Relaxed structures: Ti5Zn4Al

In Ti5Zn4Al, a fraction x of the Al atoms was replaced by Ga. Every composition used one cell of 20 atoms with 2 of these sites, and the atoms and the lattice relaxed.

Ti5Zn4Al (P4/mmm), spin-polarized, relaxed in r2SCAN:
{"group": "P4/mmm", "cell": {"a": 2.804, "c": 19.775}, "sites": [["Al", "1d", 0.5, 0.5, 0.5], ["Ti", "1a", 0, 0, 0], ["Ti", "2g", 0, 0, 0.1978], ["Ti", "2g", 0, 0, 0.3955], ["Zn", "2h", 0.5, 0.5, 0.0989], ["Zn", "2h", 0.5, 0.5, 0.2967]]}

Ti10Zn8AlGa (I4/mmm), relaxed in PBEsol:
{"group": "I4/mmm", "cell": {"a": 3.94, "c": 38.454}, "sites": [["Al", "2a", 0, 0, 0], ["Ga", "2b", 0, 0, 0.5], ["Ti", "4d", 0, 0.5, 0.25], ["Ti", "8g", 0, 0.5, 0.0508], ["Ti", "8g", 0, 0.5, 0.1506], ["Zn", "4e", 0, 0, 0.101], ["Zn", "4e", 0, 0, 0.2003], ["Zn", "4e", 0, 0, 0.2997], ["Zn", "4e", 0, 0, 0.3991]]}

Ti5Zn4Ga (P4/mmm), relaxed in r2SCAN:
{"group": "P4/mmm", "cell": {"a": 2.818, "c": 19.164}, "sites": [["Ga", "1d", 0.5, 0.5, 0.5], ["Ti", "1a", 0, 0, 0], ["Ti", "2g", 0, 0, 0.1998], ["Ti", "2g", 0, 0, 0.3998], ["Zn", "2h", 0.5, 0.5, 0.0997], ["Zn", "2h", 0.5, 0.5, 0.299]]}

Ti5Zn4Ga (P4/mmm), relaxed in PBEsol:
{"group": "P4/mmm", "cell": {"a": 2.788, "c": 19.129}, "sites": [["Ga", "1d", 0.5, 0.5, 0.5], ["Ti", "1a", 0, 0, 0], ["Ti", "2g", 0, 0, 0.1998], ["Ti", "2g", 0, 0, 0.3999], ["Zn", "2h", 0.5, 0.5, 0.0998], ["Zn", "2h", 0.5, 0.5, 0.2992]]}
